Relaxed structures: HfZrTiN3

Films of HfZrTiN3 with (11-20) faces were cut to different thicknesses. Each has the bulk's composition, and bare surfaces. The in-plane lattice was held at the bulk's, and all atoms relaxed.

The (11-20) surface of HfZrTiN3 (P3m1), 4.7 Å film, relaxed in r2SCAN:
18
Lattice="7.691 0 0 0 5.4722 0 0 0 16.1371" pbc="T T F"
Zr 2.666 1.05 6.547
Hf 7.657 2.701 6.541
N 1.186 4.462 6.526
N 6.316 0.847 6.594
N 3.943 2.767 6.567
Ti 5.146 4.576 6.777
N 3.878 0.07 8.069
N 1.223 1.846 8.069
Ti 5.126 1.806 8.069
N 6.437 3.559 8.069
Zr 2.586 3.718 8.069
Hf 7.68 5.444 8.069
Ti 5.146 4.576 9.36
N 6.316 0.847 9.543
Zr 2.666 1.05 9.59
Hf 7.657 2.701 9.596
N 3.943 2.767 9.57
N 1.186 4.462 9.611

The (11-20) surface of HfZrTiN3 (P3m1), 4.7 Å film, relaxed in PBEsol:
18
Lattice="7.6438 0 0 0 5.4337 0 0 0 16.1371" pbc="T T F"
N 1.213 4.476 6.515
N 6.287 0.866 6.583
Zr 2.629 0.987 6.573
Hf 7.585 2.69 6.562
N 3.928 2.751 6.57
Ti 5.108 4.522 6.758
N 3.882 0.045 8.069
N 1.224 1.833 8.069
Ti 5.094 1.794 8.069
N 6.365 3.564 8.069
Zr 2.568 3.669 8.069
Hf 7.628 5.416 8.069
Ti 5.108 4.522 9.379
N 6.287 0.866 9.554
Zr 2.629 0.987 9.564
Hf 7.585 2.69 9.575
N 3.928 2.751 9.567
N 1.213 4.476 9.622

The (11-20) surface of HfZrTiN3 (P3m1), 6.3 Å film, relaxed in r2SCAN:
24
Lattice="7.691 0 0 0 5.4722 0 0 0 17.7056" pbc="T T F"
Zr 2.603 0.933 6.428
N 1.238 4.525 6.529
N 6.332 0.901 6.618
Hf 0.022 2.675 6.554
N 3.931 2.771 6.577
Ti 5.095 4.613 6.816
Ti 5.103 1.862 7.888
N 1.229 1.82 8.006
N 6.404 3.599 7.98
Hf 7.66 5.432 7.977
N 3.928 0.036 8.058
Zr 2.601 3.665 8.054
N 3.928 2.772 9.648
Zr 2.601 0.929 9.651
N 6.404 0.863 9.725
Hf 7.66 2.696 9.728
N 1.229 4.556 9.7
Ti 5.103 4.598 9.817
Ti 5.095 1.877 10.89
N 3.931 0.035 11.129
N 6.332 3.637 11.087
N 1.238 1.789 11.176
Hf 0.022 5.411 11.152
Zr 2.603 3.669 11.277

The (11-20) surface of HfZrTiN3 (P3m1), 6.3 Å film, relaxed in PBEsol:
24
Lattice="7.6438 0 0 0 5.4337 0 0 0 17.7056" pbc="T T F"
N 1.238 4.505 6.519
Zr 2.604 0.934 6.552
N 6.292 0.893 6.602
N 3.929 2.746 6.593
Hf 7.587 2.7 6.574
Ti 5.101 4.526 6.812
N 3.898 0.028 8.028
N 1.228 1.818 7.976
Ti 5.087 1.812 7.983
Zr 2.581 3.638 8.037
N 6.345 3.584 8.037
Hf 7.615 5.418 8.008
Zr 2.581 0.921 9.668
N 6.345 0.867 9.668
N 3.898 2.745 9.677
Hf 7.615 2.702 9.698
N 1.228 4.535 9.73
Ti 5.087 4.529 9.723
Ti 5.101 1.809 10.893
N 3.929 0.029 11.112
N 6.292 3.61 11.103
Hf 7.587 5.417 11.131
N 1.238 1.788 11.187
Zr 2.604 3.65 11.154

The (11-20) surface of HfZrTiN3 (P3m1), 7.8 Å film, relaxed in r2SCAN:
30
Lattice="7.691 0 0 0 5.4722 0 0 0 19.2742" pbc="T T F"
Zr 2.659 1.03 6.511
Hf 7.674 2.702 6.49
N 1.202 4.492 6.536
N 6.346 0.93 6.629
N 3.97 2.779 6.561
Ti 5.111 4.495 6.806
Hf 7.66 5.452 7.947
N 3.924 0.017 8.037
N 1.225 1.835 8.009
Ti 5.117 1.783 7.954
N 6.384 3.61 8.043
Zr 2.599 3.695 7.96
Zr 2.619 0.937 9.637
N 6.375 0.875 9.637
Hf 7.619 2.712 9.637
N 3.918 2.765 9.637
N 1.219 4.569 9.637
Ti 5.1 4.586 9.637
N 3.924 0.017 11.238
N 6.384 3.61 11.231
N 1.225 1.835 11.265
Ti 5.117 1.783 11.32
Zr 2.599 3.695 11.314
Hf 7.66 5.452 11.327
Ti 5.111 4.495 12.468
N 6.346 0.93 12.645
N 3.97 2.779 12.713
N 1.202 4.492 12.738
Zr 2.659 1.03 12.764
Hf 7.674 2.702 12.785

The (11-20) surface of HfZrTiN3 (P3m1), 7.8 Å film, relaxed in PBEsol:
30
Lattice="7.6438 0 0 0 5.4337 0 0 0 19.2742" pbc="T T F"
N 1.216 4.487 6.525
N 6.295 0.909 6.62
Zr 2.627 0.973 6.558
Hf 7.6 2.694 6.551
N 3.946 2.753 6.58
Ti 5.088 4.489 6.819
N 1.229 1.823 8.01
Ti 5.084 1.781 7.971
Zr 2.583 3.658 7.974
Hf 7.614 5.418 7.971
N 3.906 0.02 8.056
N 6.335 3.587 8.055
Zr 2.6 0.935 9.637
N 6.327 0.872 9.637
N 3.91 2.746 9.637
Hf 7.586 2.691 9.637
N 1.223 4.533 9.637
Ti 5.074 4.542 9.637
N 3.906 0.02 11.218
N 6.335 3.587 11.219
N 1.229 1.823 11.264
Ti 5.084 1.781 11.303
Zr 2.583 3.658 11.3
Hf 7.614 5.418 11.303
Ti 5.088 4.489 12.456
N 6.295 0.909 12.654
Zr 2.627 0.973 12.717
Hf 7.6 2.694 12.723
N 3.946 2.753 12.694
N 1.216 4.487 12.749

The (11-20) surface of HfZrTiN3 (P3m1), 9.4 Å film, relaxed in r2SCAN:
36
Lattice="7.691 0 0 0 5.4722 0 0 0 20.8427" pbc="T T F"
Zr 2.636 0.994 6.534
Hf 7.639 2.724 6.496
N 1.226 4.518 6.51
N 6.336 0.922 6.602
N 3.977 2.773 6.573
Ti 5.13 4.499 6.781
Hf 7.665 5.463 7.931
N 3.936 0.008 8.026
N 1.217 1.842 8.004
Ti 5.124 1.784 7.97
Zr 2.597 3.681 7.968
N 6.387 3.618 8.062
Zr 2.625 0.924 9.587
N 6.367 0.895 9.635
Hf 7.622 2.726 9.618
N 1.231 4.561 9.641
Ti 5.104 4.567 9.615
N 3.937 2.752 9.654
N 3.937 0.016 11.188
N 1.231 1.825 11.202
Ti 5.104 1.831 11.228
N 6.367 3.631 11.208
Hf 7.622 5.462 11.224
Zr 2.625 3.66 11.255
N 6.387 0.882 12.78
N 3.936 2.745 12.817
N 1.217 4.578 12.839
Zr 2.597 0.944 12.875
Hf 7.665 2.727 12.912
Ti 5.124 4.52 12.872
Ti 5.13 1.763 14.061
N 6.336 3.658 14.241
N 3.977 0.037 14.27
N 1.226 1.782 14.333
Zr 2.636 3.731 14.309
Hf 7.639 5.46 14.346

The (11-20) surface of HfZrTiN3 (P3m1), 9.4 Å film, relaxed in PBEsol:
36
Lattice="7.6438 0 0 0 5.4337 0 0 0 20.8427" pbc="T T F"
N 1.231 4.502 6.512
Zr 2.618 0.949 6.572
N 6.285 0.897 6.604
N 3.949 2.749 6.592
Hf 7.57 2.706 6.565
Ti 5.104 4.506 6.802
N 1.225 1.824 8.005
Ti 5.089 1.794 7.999
Zr 2.579 3.644 7.988
Hf 7.618 5.425 7.973
N 3.913 0.011 8.052
N 6.332 3.597 8.073
Zr 2.606 0.922 9.601
N 6.315 0.89 9.644
Hf 7.583 2.704 9.626
N 1.235 4.527 9.644
Ti 5.087 4.523 9.621
N 3.922 2.731 9.656
N 3.922 0.014 11.187
N 1.235 1.811 11.198
Ti 5.087 1.807 11.221
Zr 2.606 3.639 11.241
N 6.315 3.607 11.198
Hf 7.583 5.421 11.217
N 6.332 0.881 12.77
N 3.913 2.728 12.79
N 1.225 4.541 12.838
Ti 5.089 4.511 12.844
Zr 2.579 0.927 12.855
Hf 7.618 2.708 12.87
Ti 5.104 1.789 14.041
N 6.285 3.614 14.239
N 3.949 0.032 14.251
N 1.231 1.785 14.331
Zr 2.618 3.666 14.271
Hf 7.57 5.423 14.278
